Relaxed structures: PdSb2S6

In PdSb2S6, every Sb atom was replaced by As, Nb or Bi. Each began in the structure of PdSb2S6, and the atoms and the lattice relaxed within its symmetry.

PdNb2S6 (C2/m), relaxed in rev-vdW-DF2 (VASP):
{"group": "C2/m", "cell": {"a": 11.812, "b": 3.255, "c": 9.937, "beta": 115.7}, "sites": [["Nb", "4i", 0.1829, 0.5, 0.2909], ["Pd", "2a", 0, 0, 0], ["S", "4i", 0.009, 0, 0.241], ["S", "4i", 0.1587, 0.5, 0.5397], ["S", "4i", 0.2198, 0, 0.1259]]}

PdAs2S6 (C2/m), held on the lattice of PdSb2S6, relaxed in rev-vdW-DF2 (VASP):
{"group": "C2/m", "cell": {"a": 10.562, "b": 3.825, "c": 9.892, "beta": 103.54}, "sites": [["As", "4i", 0.1798, 0.5, 0.3336], ["Pd", "2a", 0, 0, 0], ["S", "4i", 0.0195, 0, 0.2432], ["S", "4i", 0.1326, 0.5, 0.5458], ["S", "4i", 0.2298, 0, 0.0498]]}
